Relaxed structures: AlRu

Films of AlRu with (110) faces were cut to different thicknesses. Each has the bulk's composition, and bare surfaces. The in-plane lattice was held at the bulk's, and all atoms relaxed.

The (110) surface of AlRu (Pm-3m), 4.2 Å film, relaxed in LDA (GPAW):
4
Lattice="2.956 0 0 0 4.1804 0 0 0 15.09" pbc="T T F"
Ru 1.478 0 6.55
Al 0 2.09 6.464
Ru 1.478 2.09 8.54
Al 0 0 8.626
